Relaxed structures from a DFT study of Ag on Zr's site in ZrO2 (P21/c)

They can include metastable forms and reference structures, such as a clean host or a free molecule. Learned potentials proposed many of the starting structures, and made any amorphous part.

A periodic cell (1 Ag, 96 O and 47 Zr atoms, charge -1), relaxed in r2SCAN:
144
Lattice="-4.2916 10.4506 -5.2504 -4.2916 -10.4506 -5.2504 -6.8758 0 10.5295" pbc="T T T"
O -8.882 -1.469 -7.706
O -6.932 -4.39 -7.046
O -6.947 0.853 -6.864
Zr -10.274 -0.193 -6.807
Zr -8.117 -2.839 -6.356
Zr -8.117 2.358 -6.37
O -6.351 -1.8 -6.106
O -6.366 3.49 -6.07
O -4.5 -9.21 -5.387
O -4.523 -3.962 -5.367
O -4.524 1.275 -5.352
O -4.523 6.477 -5.368
O -9.688 1.258 -5.302
O -9.178 -1.267 -5.113
O -7.354 -3.483 -4.406
O -7.389 1.801 -4.356
O -7.365 6.969 -4.418
Zr -10.763 -2.376 -4.15
Zr -5.62 -2.394 -4.156
Zr -5.584 -7.653 -4.089
Zr -5.633 2.831 -4.146
Zr -5.627 8.055 -4.092
Zr -8.524 -5.013 -3.716
Zr -3.377 -5.005 -3.729
Zr -8.534 0.23 -3.715
Zr -3.399 0.216 -3.739
Zr -8.532 5.442 -3.719
Zr -3.383 5.431 -3.727
O -6.787 -0.852 -3.457
O -6.791 -6.11 -3.433
O -11.954 -0.86 -3.414
O -6.795 4.37 -3.435
O -10.103 -3.88 -2.73
O -4.957 -3.873 -2.74
O -10.119 1.346 -2.697
O -4.956 1.337 -2.733
O -4.963 6.505 -2.745
O -5.122 -9.004 -2.618
O -4.437 -6.532 -2.511
O -9.628 -1.345 -2.498
O -4.468 -1.345 -2.506
O -9.626 3.881 -2.494
O -4.469 3.86 -2.506
O -7.781 -4.367 -1.792
O -2.625 -4.342 -1.808
O -7.792 0.85 -1.772
O -2.627 0.858 -1.81
O -7.785 6.091 -1.784
O -12.941 0.874 -1.747
Zr -6.037 -5.454 -1.517
Zr -11.198 -0.219 -1.501
Zr -6.043 -0.217 -1.52
Zr -6.045 5.001 -1.517
Zr -8.959 -2.834 -1.099
Zr -3.817 -2.834 -1.094
Zr -8.964 2.388 -1.083
Zr -3.799 2.389 -1.089
Zr -8.938 7.64 -1.087
O -7.232 -6.971 -0.8
O -12.39 -1.753 -0.807
O -7.226 -1.751 -0.821
O -2.087 -1.749 -0.811
O -2.049 3.443 -0.824
O -7.229 3.468 -0.812
O -7.231 8.725 -0.796
O -10.54 -3.952 -0.1
O -5.394 -3.956 -0.11
O -10.554 1.274 -0.076
O -5.39 1.268 -0.107
O -10.532 6.507 -0.1
O -5.393 6.488 -0.103
O -10.055 -6.488 0.134
O -4.915 -6.484 0.125
O -10.05 -1.267 0.118
O -4.911 -1.265 0.12
O -10.036 3.973 0.131
O -4.898 3.954 0.119
O -8.214 -3.476 0.829
O -8.226 1.747 0.846
O -3.064 1.748 0.832
O -8.211 6.981 0.845
O -8.222 -8.694 0.858
O -13.367 -3.478 0.854
Ag -14.263 0.172 0.916
O -13.403 1.94 0.934
Zr -6.468 -7.622 1.118
Zr -11.624 -2.405 1.11
Zr -6.478 -2.39 1.111
Zr -6.478 2.825 1.111
Zr -11.591 2.861 1.146
Zr -9.388 -5 1.542
Zr -4.243 0.224 1.542
Zr -9.381 5.453 1.539
Zr -9.417 0.214 1.555
O -12.729 -0.767 1.75
O -7.655 -6.084 1.824
O -7.673 -0.869 1.815
O -2.541 -0.871 1.803
O -12.77 4.415 1.812
O -7.649 4.36 1.816
O -10.971 -3.885 2.531
O -5.813 -3.878 2.519
O -5.839 1.347 2.523
O -10.956 6.576 2.529
O -10.971 1.373 2.553
O -10.519 -1.346 2.742
O -5.349 -1.346 2.749
O -10.475 -6.558 2.76
O -10.469 3.894 2.77
O -5.328 3.872 2.752
O -10.488 9.104 2.756
O -8.643 -4.342 3.464
O -3.524 0.842 3.472
O -8.652 0.861 3.47
O -8.632 6.077 3.469
Zr -6.898 -5.421 3.736
Zr -12.158 -0.17 3.75
Zr -6.91 -0.216 3.741
Zr -6.893 4.998 3.74
Zr -12.074 -5.454 3.761
Zr -12.072 5.004 3.761
Zr -9.8 -7.998 4.159
Zr -9.847 -2.815 4.165
Zr -9.829 2.392 4.183
Zr -4.66 2.379 4.163
Zr -9.824 7.591 4.162
O -8.064 -6.955 4.446
O -8.098 -1.74 4.442
O -8.083 3.474 4.446
O -6.247 1.269 5.156
O -10.914 -6.493 5.385
O -10.931 -1.262 5.388
O -5.769 -1.26 5.383
O -10.907 3.951 5.396
O -10.958 9.074 5.364
O -9.081 -3.465 6.088
O -9.067 1.736 6.096
Zr -7.339 -2.399 6.359
Zr -7.335 2.829 6.371
Zr -5.103 0.221 6.801
O -8.527 -0.873 7.071
O -8.514 4.35 7.08
O -6.671 1.355 7.782
Zr -7.796 -0.252 8.976

A periodic cell (1 Ag, 96 O and 47 Zr atoms, charge +1), relaxed in r2SCAN:
144
Lattice="-4.2916 10.4506 -5.2504 -4.2916 -10.4506 -5.2504 -6.8758 0 10.5295" pbc="T T T"
Ag -7.591 0.115 -8.732
O -9.204 1.289 -8.029
O -8.693 -1.333 -7.759
O -6.92 -4.334 -7.058
O -6.898 0.895 -7.025
Zr -10.374 -0.217 -6.753
Zr -8.078 -2.844 -6.303
Zr -8.143 2.455 -6.339
O -6.388 3.492 -6.062
O -6.366 -1.712 -6.05
O -4.682 -9.019 -5.526
O -4.539 -3.939 -5.362
O -9.693 1.29 -5.379
O -4.534 1.279 -5.35
O -4.528 6.54 -5.352
O -9.208 -1.26 -5.134
O -7.346 1.726 -4.466
O -7.347 -3.478 -4.411
O -7.355 6.983 -4.418
Zr -5.616 -7.631 -4.189
Zr -5.623 8.093 -4.151
Zr -10.784 -2.396 -4.129
Zr -5.615 -2.388 -4.125
Zr -5.63 2.853 -4.136
Zr -8.542 -5.015 -3.706
Zr -3.396 -5.003 -3.722
Zr -8.542 0.218 -3.719
Zr -3.386 0.239 -3.704
Zr -8.555 5.463 -3.703
Zr -3.398 5.466 -3.714
O -6.816 -6.094 -3.432
O -11.962 -0.871 -3.423
O -6.808 -0.865 -3.43
O -6.828 4.359 -3.429
O -10.123 -3.877 -2.715
O -4.96 -3.876 -2.723
O -10.119 1.344 -2.731
O -4.984 1.369 -2.73
O -4.971 6.621 -2.711
O -4.511 -6.58 -2.51
O -9.63 -1.34 -2.501
O -4.481 -1.334 -2.497
O -9.648 3.884 -2.48
O -4.495 3.915 -2.503
O -2.641 -4.35 -1.792
O -7.797 -4.348 -1.789
O -12.951 0.868 -1.79
O -7.793 0.881 -1.803
O -2.674 0.885 -1.804
O -7.799 6.107 -1.791
Zr -6.076 -5.433 -1.519
Zr -11.217 -0.21 -1.505
Zr -6.06 -0.208 -1.507
Zr -6.071 5.022 -1.503
Zr -8.969 -2.819 -1.086
Zr -3.813 -2.819 -1.082
Zr -8.982 2.395 -1.08
Zr -3.842 2.418 -1.088
Zr -8.995 7.616 -1.074
O -7.251 -6.949 -0.788
O -12.379 -1.753 -0.8
O -7.238 -1.737 -0.799
O -2.047 -1.734 -0.812
O -7.257 3.496 -0.798
O -2.141 3.545 -0.806
O -7.249 8.709 -0.8
O -10.556 -3.951 -0.089
O -5.391 -3.949 -0.096
O -10.561 1.268 -0.085
O -5.409 1.276 -0.098
O -10.56 6.48 -0.085
O -5.386 6.495 -0.088
O -10.068 -6.482 0.131
O -4.914 -6.487 0.129
O -10.059 -1.269 0.133
O -4.908 -1.261 0.134
O -4.934 3.962 0.131
O -10.096 3.94 0.159
O -8.22 -8.711 0.827
O -8.225 -3.488 0.844
O -8.226 1.741 0.837
O -3.078 1.748 0.824
O -8.228 6.966 0.842
O -13.388 -3.438 0.863
O -13.474 1.669 0.889
Zr -6.499 -7.618 1.123
Zr -11.62 -2.441 1.089
Zr -6.49 -2.394 1.124
Zr -6.497 2.837 1.121
Zr -11.664 2.807 1.162
Zr -9.403 0.221 1.538
Zr -4.254 0.227 1.536
Zr -9.419 5.447 1.549
Zr -9.398 -5.017 1.553
O -7.678 -0.871 1.829
O -2.513 -0.873 1.848
O -12.72 -0.82 1.85
O -7.685 4.36 1.831
O -7.69 -6.123 1.865
O -12.843 4.339 1.861
O -10.97 -3.887 2.535
O -5.847 -3.885 2.541
O -5.821 1.345 2.526
O -10.988 6.573 2.544
O -10.978 1.343 2.556
O -10.515 -6.584 2.763
O -10.517 -1.351 2.761
O -5.349 -1.343 2.763
O -10.511 3.881 2.771
O -5.352 3.887 2.755
O -10.508 9.115 2.791
O -8.665 -4.384 3.489
O -8.666 0.866 3.472
O -3.483 0.893 3.455
O -8.668 6.107 3.479
Zr -6.924 5.016 3.737
Zr -6.941 -5.476 3.781
Zr -12.071 -5.44 3.758
Zr -11.986 -0.23 3.814
Zr -6.926 -0.216 3.75
Zr -12.072 5.028 3.763
Zr -9.895 -8.094 4.171
Zr -9.822 -2.85 4.186
Zr -9.827 2.41 4.181
Zr -4.689 2.406 4.166
Zr -9.831 7.644 4.175
O -8.1 3.488 4.448
O -8.148 -7.006 4.53
O -8.106 -1.748 4.459
O -6.258 1.275 5.141
O -10.936 -6.462 5.392
O -10.902 -1.265 5.409
O -5.787 -1.271 5.395
O -10.942 3.983 5.398
O -10.928 9.336 5.449
O -9.084 -3.487 6.105
O -9.093 1.767 6.102
Zr -7.36 -2.381 6.397
Zr -7.353 2.843 6.371
Zr -5.11 0.219 6.788
O -8.535 -0.85 7.085
O -8.538 4.38 7.075
O -6.681 1.335 7.737
Zr -7.785 -0.147 9.016

A periodic cell (1 Ag, 96 O and 47 Zr atoms, charge -2, atomic moments summing to 0.9 μB), relaxed in r2SCAN:
144
Lattice="-4.2916 10.4506 -5.2504 -4.2916 -10.4506 -5.2504 -6.8758 0 10.5295" pbc="T T T"
O -8.882 -1.466 -7.714
O -6.931 -4.377 -7.053
O -6.928 0.859 -6.86
Zr -10.283 -0.2 -6.807
Zr -8.12 -2.84 -6.361
Zr -8.114 2.351 -6.371
O -6.364 -1.794 -6.084
O -6.368 3.488 -6.071
O -4.598 -9.14 -5.431
O -4.527 -3.953 -5.365
O -4.532 6.456 -5.367
O -9.691 1.254 -5.303
O -4.516 1.276 -5.348
O -9.185 -1.269 -5.114
O -7.361 -3.485 -4.406
O -7.393 1.798 -4.355
O -7.369 6.968 -4.424
Zr -5.626 -2.394 -4.154
Zr -5.576 -7.668 -4.112
Zr -10.766 -2.381 -4.148
Zr -5.632 2.828 -4.15
Zr -5.626 8.062 -4.127
Zr -8.522 -5.019 -3.716
Zr -3.379 -5.001 -3.728
Zr -8.543 0.229 -3.713
Zr -3.396 0.22 -3.733
Zr -8.534 5.443 -3.725
Zr -3.386 5.435 -3.731
O -6.801 -0.855 -3.451
O -6.793 -6.112 -3.434
O -11.95 -0.863 -3.418
O -6.798 4.368 -3.44
O -4.968 6.51 -2.752
O -10.105 -3.883 -2.732
O -4.965 -3.877 -2.741
O -10.123 1.347 -2.698
O -4.971 1.338 -2.735
O -5.126 -9.012 -2.614
O -4.434 -6.541 -2.516
O -9.632 -1.347 -2.494
O -4.485 -1.345 -2.51
O -9.623 3.88 -2.501
O -4.477 3.86 -2.508
O -7.783 -4.37 -1.791
O -2.634 -4.344 -1.801
O -7.8 0.85 -1.771
O -12.94 0.864 -1.757
O -2.646 0.863 -1.811
O -7.789 6.09 -1.788
Zr -6.038 -5.461 -1.526
Zr -11.208 -0.224 -1.492
Zr -6.051 -0.217 -1.519
Zr -6.047 5.004 -1.522
Zr -8.965 -2.841 -1.096
Zr -3.827 -2.832 -1.097
Zr -8.972 2.391 -1.08
Zr -3.805 2.39 -1.09
Zr -8.945 7.636 -1.085
O -7.231 -6.976 -0.806
O -12.384 -1.76 -0.804
O -7.232 -1.755 -0.821
O -2.145 -1.718 -0.817
O -7.232 3.469 -0.816
O -2.085 3.479 -0.82
O -7.234 8.718 -0.796
O -10.53 -3.97 -0.102
O -5.405 -3.961 -0.11
O -10.549 1.268 -0.079
O -5.399 1.267 -0.108
O -10.535 6.508 -0.095
O -5.395 6.489 -0.108
O -10.054 -6.498 0.138
O -4.915 -6.488 0.12
O -10.047 -1.272 0.125
O -4.925 -1.265 0.122
O -10.034 3.975 0.126
O -4.909 3.956 0.119
O -8.219 -3.477 0.835
O -8.225 1.747 0.845
O -3.08 1.756 0.836
O -8.213 6.975 0.844
O -8.219 -8.695 0.852
O -13.374 -3.479 0.85
O -13.392 1.984 0.889
Zr -6.47 -7.622 1.117
Zr -11.621 -2.401 1.129
Zr -6.484 -2.393 1.112
Ag -14.349 0.148 1.124
Zr -6.483 2.827 1.11
Zr -11.627 2.854 1.128
Zr -9.392 -5.011 1.547
Zr -4.245 0.223 1.537
Zr -9.393 5.45 1.547
Zr -9.418 0.213 1.558
O -7.648 -6.077 1.81
O -7.662 -0.861 1.812
O -2.542 -0.869 1.801
O -12.675 -0.85 1.832
O -12.761 4.447 1.806
O -7.655 4.358 1.815
O -10.97 -3.889 2.536
O -5.812 -3.877 2.519
O -5.836 1.348 2.521
O -10.96 6.587 2.537
O -10.968 1.365 2.55
O -5.347 -1.348 2.75
O -10.481 9.112 2.739
O -10.479 -6.568 2.769
O -10.438 -1.354 2.767
O -10.476 3.894 2.774
O -5.334 3.872 2.754
O -8.638 -4.343 3.464
O -3.529 0.836 3.473
O -8.641 0.869 3.469
O -8.639 6.076 3.47
Zr -6.897 -5.427 3.739
Zr -12.135 -0.196 3.748
Zr -6.908 -0.216 3.741
Zr -6.906 4.999 3.742
Zr -12.072 -5.454 3.763
Zr -12.073 5.002 3.759
Zr -9.812 -8.037 4.197
Zr -9.836 -2.819 4.172
Zr -9.833 2.391 4.181
Zr -4.663 2.38 4.161
Zr -9.839 7.614 4.172
O -8.056 -6.954 4.414
O -8.086 -1.739 4.448
O -8.084 3.473 4.45
O -6.245 1.269 5.153
O -11.013 9.043 5.29
O -10.924 -6.471 5.385
O -10.932 -1.262 5.393
O -5.761 -1.259 5.379
O -10.906 3.944 5.398
O -9.082 -3.454 6.099
O -9.064 1.737 6.098
Zr -7.337 -2.387 6.368
Zr -7.334 2.827 6.38
Zr -5.103 0.221 6.799
O -8.527 -0.866 7.076
O -8.517 4.351 7.08
O -6.668 1.343 7.773
Zr -7.784 -0.232 8.999

A periodic cell (1 Ag, 96 O and 47 Zr atoms, atomic moments summing to 0.9 μB), relaxed in r2SCAN:
144
Lattice="-4.2916 10.4506 -5.2504 -4.2916 -10.4506 -5.2504 -6.8758 0 10.5295" pbc="T T T"
Ag -7.586 0.106 -8.745
O -9.212 1.275 -8.026
O -8.827 -1.435 -7.698
O -6.921 -4.349 -7.063
O -6.882 0.894 -7.021
Zr -10.36 -0.238 -6.761
Zr -8.132 2.424 -6.357
Zr -8.103 -2.86 -6.323
O -6.375 -1.729 -6.068
O -6.383 3.485 -6.073
O -4.656 -9.034 -5.524
O -4.535 -3.942 -5.371
O -9.688 1.276 -5.382
O -4.528 1.269 -5.361
O -4.528 6.52 -5.359
O -9.211 -1.269 -5.109
O -7.352 1.726 -4.46
O -7.351 -3.485 -4.409
O -7.356 6.972 -4.421
Zr -5.596 -7.652 -4.19
Zr -10.78 -2.4 -4.126
Zr -5.62 -2.395 -4.141
Zr -5.629 2.835 -4.148
Zr -5.618 8.08 -4.133
Zr -8.532 -5.023 -3.712
Zr -3.389 -5.004 -3.73
Zr -8.541 0.214 -3.722
Zr -3.381 0.226 -3.714
Zr -3.394 5.448 -3.725
Zr -8.545 5.452 -3.717
O -6.806 -6.105 -3.44
O -11.959 -0.878 -3.423
O -6.806 -0.87 -3.438
O -6.824 4.343 -3.437
O -10.115 -3.884 -2.719
O -4.959 -3.883 -2.735
O -10.116 1.34 -2.736
O -4.979 1.349 -2.741
O -4.973 6.545 -2.733
O -4.493 -6.592 -2.52
O -9.63 -1.346 -2.493
O -4.479 -1.345 -2.506
O -9.637 3.877 -2.497
O -4.488 3.882 -2.513
O -7.791 -4.361 -1.791
O -2.641 -4.356 -1.796
O -12.938 0.866 -1.797
O -7.791 0.871 -1.802
O -2.665 0.871 -1.808
O -7.795 6.095 -1.795
Zr -6.062 -5.445 -1.529
Zr -11.213 -0.218 -1.506
Zr -6.055 -0.217 -1.517
Zr -6.061 5.007 -1.517
Zr -8.966 -2.829 -1.089
Zr -3.807 -2.824 -1.087
Zr -8.977 2.392 -1.087
Zr -3.829 2.403 -1.095
Zr -8.984 7.612 -1.081
O -7.242 -6.961 -0.802
O -12.378 -1.758 -0.802
O -7.236 -1.745 -0.809
O -2.059 -1.737 -0.81
O -7.247 3.482 -0.806
O -2.128 3.529 -0.813
O -7.253 8.705 -0.793
O -10.552 -3.957 -0.093
O -5.391 -3.957 -0.107
O -10.547 1.265 -0.095
O -5.404 1.271 -0.107
O -10.555 6.487 -0.089
O -5.393 6.486 -0.096
O -10.063 -6.489 0.126
O -4.908 -6.495 0.116
O -10.056 -1.274 0.131
O -4.911 -1.267 0.124
O -10.069 3.95 0.141
O -4.924 3.955 0.122
O -8.215 -8.714 0.823
O -8.221 -3.488 0.837
O -8.221 1.738 0.834
O -3.072 1.743 0.82
O -13.414 1.783 0.844
O -8.225 6.961 0.84
O -13.383 -3.453 0.861
Zr -6.489 -7.622 1.111
Zr -11.622 -2.434 1.095
Zr -6.485 -2.397 1.116
Zr -11.662 2.818 1.136
Zr -6.493 2.833 1.114
Zr -9.396 -5.02 1.548
Zr -9.402 0.219 1.536
Zr -4.252 0.223 1.53
Zr -9.416 5.444 1.548
O -7.673 -6.111 1.836
O -7.672 -0.873 1.821
O -2.538 -0.882 1.83
O -12.717 -0.828 1.831
O -12.817 4.373 1.841
O -7.678 4.358 1.826
O -10.968 -3.889 2.53
O -5.833 -3.886 2.528
O -10.969 1.344 2.543
O -5.825 1.343 2.52
O -10.983 6.578 2.542
O -5.347 3.88 2.75
O -10.504 -6.58 2.757
O -10.497 -1.356 2.759
O -5.348 -1.347 2.758
O -10.501 3.883 2.769
O -10.498 9.115 2.783
O -3.488 0.883 3.445
O -8.652 -4.37 3.473
O -8.657 0.864 3.466
O -8.663 6.102 3.477
Zr -6.92 -0.22 3.744
Zr -6.923 5.01 3.736
Zr -6.921 -5.463 3.761
Zr -12.069 -5.446 3.752
Zr -12.001 -0.238 3.79
Zr -12.07 5.02 3.758
Zr -9.86 -8.088 4.177
Zr -9.821 -2.849 4.177
Zr -9.829 2.401 4.172
Zr -4.68 2.395 4.156
Zr -9.838 7.643 4.182
O -8.097 3.481 4.444
O -8.112 -6.974 4.48
O -8.101 -1.745 4.457
O -6.251 1.27 5.136
O -10.933 -6.457 5.384
O -10.909 -1.27 5.397
O -5.78 -1.274 5.391
O -10.936 3.966 5.392
O -10.939 9.279 5.441
O -9.084 -3.481 6.1
O -9.085 1.754 6.095
Zr -7.354 -2.383 6.392
Zr -7.344 2.834 6.369
Zr -5.106 0.217 6.785
O -8.53 -0.86 7.087
O -8.532 4.363 7.072
O -6.672 1.331 7.736
Zr -7.772 -0.166 9.027

A periodic cell (1 Ag, 96 O and 47 Zr atoms, charge -3), relaxed in r2SCAN:
144
Lattice="-4.2916 10.4506 -5.2504 -4.2916 -10.4506 -5.2504 -6.8758 0 10.5295" pbc="T T T"
Ag -7.671 0.133 -9.039
O -8.915 -1.496 -7.691
O -6.931 -4.377 -7.064
Zr -10.303 -0.209 -6.789
O -6.929 0.845 -6.761
Zr -8.121 -2.854 -6.361
Zr -8.123 2.36 -6.352
O -6.364 -1.81 -6.093
O -6.366 3.484 -6.075
O -4.677 -9.06 -5.525
O -4.526 -3.95 -5.368
O -4.538 6.443 -5.368
O -9.697 1.247 -5.287
O -4.505 1.277 -5.347
O -9.191 -1.273 -5.107
O -7.363 -3.489 -4.405
O -7.363 6.972 -4.427
O -7.418 1.83 -4.319
Zr -5.625 -2.398 -4.164
Zr -5.631 2.819 -4.152
Zr -5.612 8.075 -4.16
Zr -5.562 -7.686 -4.138
Zr -10.763 -2.39 -4.142
Zr -8.514 -5.031 -3.718
Zr -3.377 -5.002 -3.734
Zr -8.544 0.225 -3.709
Zr -3.392 0.218 -3.737
Zr -8.53 5.445 -3.73
Zr -3.382 5.433 -3.742
O -6.798 -0.851 -3.465
O -6.79 4.38 -3.453
O -6.787 -6.116 -3.439
O -11.936 -0.863 -3.43
O -4.966 6.499 -2.763
O -10.1 -3.891 -2.735
O -4.966 -3.879 -2.745
O -10.125 1.346 -2.692
O -4.983 1.331 -2.741
O -5.167 -8.99 -2.579
O -4.42 -6.543 -2.523
O -9.626 -1.354 -2.495
O -4.492 -1.35 -2.523
O -9.614 3.876 -2.507
O -4.481 3.85 -2.518
O -7.78 -4.384 -1.79
O -2.633 -4.346 -1.8
O -12.939 0.842 -1.77
O -7.808 0.832 -1.76
O -2.663 0.863 -1.823
O -7.786 6.083 -1.791
Zr -6.032 -5.47 -1.536
Zr -11.209 -0.235 -1.49
Zr -6.054 -0.222 -1.523
Zr -6.043 4.999 -1.531
Zr -8.964 -2.849 -1.097
Zr -3.823 -2.828 -1.102
Zr -8.977 2.386 -1.076
Zr -3.802 2.39 -1.094
Zr -8.95 7.625 -1.085
O -7.224 -6.985 -0.812
O -12.362 -1.789 -0.828
O -7.222 -1.774 -0.836
O -2.181 -1.686 -0.815
O -7.228 3.458 -0.83
O -2.12 3.516 -0.815
O -7.242 8.706 -0.792
O -10.509 -3.995 -0.11
O -5.399 -3.966 -0.114
O -10.547 1.255 -0.078
O -5.399 1.263 -0.115
O -10.536 6.5 -0.094
O -5.395 6.48 -0.112
O -10.047 -6.51 0.136
O -4.911 -6.49 0.115
O -10.033 -1.282 0.118
O -4.927 -1.266 0.117
O -10.028 3.969 0.12
O -4.916 3.954 0.117
O -8.213 -8.692 0.85
O -13.381 -3.476 0.848
O -8.217 -3.478 0.838
O -8.224 1.747 0.844
O -3.085 1.754 0.834
O -13.389 1.971 0.843
O -8.213 6.966 0.846
Zr -6.468 -7.624 1.12
Zr -11.617 -2.4 1.132
Zr -6.483 -2.398 1.106
Zr -11.664 2.828 1.105
Zr -6.486 2.821 1.104
Zr -9.394 -5.02 1.547
Zr -4.24 0.216 1.531
Zr -9.42 0.2 1.559
Zr -9.402 5.439 1.552
O -7.64 -6.071 1.795
O -12.56 -0.866 1.845
O -7.639 -0.85 1.794
O -2.537 -0.864 1.803
O -7.653 4.357 1.805
O -12.76 4.452 1.797
O -10.969 -3.898 2.538
O -5.808 -3.879 2.515
O -5.828 1.346 2.511
O -10.962 6.591 2.538
O -10.959 1.358 2.555
O -5.338 -1.357 2.743
O -5.332 3.868 2.749
O -10.465 9.115 2.712
O -10.483 -6.58 2.765
O -10.333 -1.37 2.783
O -10.478 3.89 2.774
O -8.633 -4.355 3.464
O -3.544 0.819 3.483
O -8.627 0.871 3.465
O -8.646 6.06 3.472
Zr -6.892 -5.44 3.738
Zr -12.125 -0.216 3.73
Zr -6.902 -0.219 3.729
Zr -6.913 4.996 3.739
Zr -12.067 -5.459 3.76
Zr -12.066 4.998 3.751
Zr -9.82 -8.08 4.216
Zr -9.821 -2.826 4.169
Zr -9.832 2.388 4.174
Zr -4.662 2.38 4.157
Zr -9.849 7.637 4.176
O -8.042 -6.968 4.381
O -8.062 -1.75 4.447
O -8.077 3.464 4.445
O -6.237 1.262 5.136
O -11.03 9.037 5.225
O -10.925 -6.458 5.38
O -10.934 -1.264 5.384
O -5.748 -1.264 5.366
O -10.905 3.937 5.393
O -9.08 -3.448 6.106
O -9.057 1.731 6.094
Zr -7.331 -2.384 6.37
Zr -7.326 2.819 6.377
Zr -5.096 0.215 6.785
O -8.526 -0.868 7.075
O -8.514 4.343 7.074
O -6.66 1.323 7.739
Zr -7.767 -0.211 9.005

A periodic cell (48 O and 24 Zr atoms), relaxed in HSE06:
72
Lattice="6.0144 -5.2253 -5.2696 6.0144 5.2253 -5.2696 3.4302 0 10.5104" pbc="T T T"
O 8.536 0.878 -7.096
Zr 10.26 -0.218 -6.807
Zr 7.352 -2.831 -6.372
Zr 7.353 2.394 -6.372
O 9.078 -1.736 -6.083
O 10.936 1.267 -5.4
O 11.398 -1.268 -5.158
O 6.245 -1.268 -5.149
O 6.245 3.958 -5.149
O 8.104 -3.489 -4.466
O 8.104 1.736 -4.466
Zr 9.829 -2.394 -4.177
Zr 9.829 2.831 -4.177
Zr 12.075 0.218 -3.752
Zr 6.922 0.218 -3.742
O 8.646 -0.878 -3.452
O 5.353 -3.88 -2.761
O 5.353 1.345 -2.761
O 10.506 1.345 -2.77
O 5.814 -1.345 -2.518
O 10.967 -1.345 -2.528
O 5.814 3.88 -2.518
O 7.675 -4.347 -1.836
O 2.522 0.878 -1.827
O 7.675 0.878 -1.836
O 12.828 0.878 -1.846
Zr 14.552 -0.218 -1.556
Zr 4.246 -0.218 -1.537
Zr 9.399 -0.218 -1.547
Zr 6.491 -2.831 -1.112
Zr 6.491 2.394 -1.112
O 3.064 -1.736 -0.813
O 8.217 -1.736 -0.823
O 8.217 3.489 -0.823
O 4.922 1.267 -0.13
O 10.075 1.267 -0.14
O 5.384 -1.268 0.111
O 10.537 -1.268 0.102
O 7.242 -3.489 0.794
O 7.242 1.736 0.794
O 12.395 1.736 0.785
Zr 8.968 -2.394 1.083
Zr 8.968 2.831 1.083
Zr 0.907 0.218 1.528
Zr 6.06 0.218 1.518
Zr 11.213 0.218 1.508
O 2.631 -0.878 1.817
O 7.784 -0.878 1.807
O 12.937 -0.878 1.798
O 7.784 4.347 1.807
O 9.645 -3.88 2.49
O 4.492 1.345 2.499
O 9.645 1.345 2.49
O 4.953 -1.345 2.742
O 10.106 -1.345 2.732
O 10.106 3.88 2.732
O 6.813 0.878 3.424
Zr 3.384 -0.218 3.723
Zr 8.537 -0.218 3.713
Zr 5.63 -2.831 4.148
Zr 5.63 2.394 4.148
O 7.355 -1.736 4.437
O 7.355 3.489 4.437
O 9.214 -3.958 5.12
O 4.061 1.267 5.13
O 9.214 1.267 5.12
O 4.523 -1.268 5.371
O 6.381 1.736 6.054
Zr 8.106 -2.394 6.343
Zr 8.107 2.831 6.343
Zr 5.199 0.218 6.778
O 6.923 -0.878 7.067

A periodic cell (1 Ag, 48 O and 23 Zr atoms, charge +1), relaxed in HSE06:
72
Lattice="6.0144 -5.2253 -5.2696 6.0144 5.2253 -5.2696 3.4302 0 10.5104" pbc="T T T"
O 8.539 0.884 -7.069
Zr 10.204 -0.261 -6.765
Zr 7.36 2.414 -6.368
O 9.024 -1.782 -5.993
O 10.913 1.272 -5.423
O 11.357 -1.295 -5.15
O 6.226 -1.214 -5.15
O 6.253 4.133 -5.06
O 7.985 -3.605 -4.402
O 8.092 1.755 -4.445
Zr 9.833 2.777 -4.204
Zr 9.802 -2.432 -4.131
Zr 12.078 0.198 -3.767
Zr 6.911 0.23 -3.73
O 8.621 -0.904 -3.439
O 5.402 -3.956 -2.807
O 10.493 1.321 -2.792
O 5.355 1.383 -2.732
O 5.789 -1.352 -2.522
O 10.96 -1.359 -2.531
O 5.901 3.904 -2.502
O 12.807 0.895 -1.888
O 7.694 -4.343 -1.83
O 2.513 0.89 -1.828
O 7.677 0.866 -1.825
Zr 4.216 -0.209 -1.535
Zr 9.404 -0.225 -1.547
Zr 14.555 -0.152 -1.542
Zr 6.457 -2.777 -1.11
Zr 6.526 2.36 -1.064
O 3.067 -1.741 -0.799
O 8.205 -1.744 -0.828
O 8.218 3.511 -0.798
O 4.921 1.252 -0.1
O 10.074 1.264 -0.139
O 5.395 -1.294 0.108
O 10.534 -1.271 0.108
O 7.256 -3.535 0.727
O 7.262 1.709 0.797
O 12.406 1.7 0.78
Zr 8.961 -2.395 1.075
Zr 8.972 2.84 1.116
Zr 6.051 0.212 1.524
Zr 11.206 0.211 1.517
O 7.756 -0.912 1.826
O 2.693 -0.842 1.842
Ag 0.981 0.103 1.798
O 7.767 4.331 1.822
O 12.918 -0.925 1.885
O 9.654 -3.894 2.434
O 4.49 1.328 2.521
O 9.66 1.337 2.493
O 4.917 -1.36 2.74
O 10.083 -1.354 2.737
O 10.093 3.883 2.772
O 6.827 0.909 3.403
Zr 8.531 -0.208 3.721
Zr 3.468 -0.246 3.785
Zr 10.707 -2.866 4.132
Zr 5.631 -2.856 4.161
Zr 5.657 2.404 4.154
O 7.282 -1.663 4.466
O 7.384 3.527 4.47
O 9.052 -3.771 4.935
O 4.085 1.265 5.114
O 9.217 1.332 5.126
O 4.527 -1.274 5.396
O 6.412 1.74 6.043
Zr 8.122 -2.406 6.298
Zr 8.122 2.868 6.342
Zr 5.233 0.227 6.782
O 6.916 -0.89 7.088
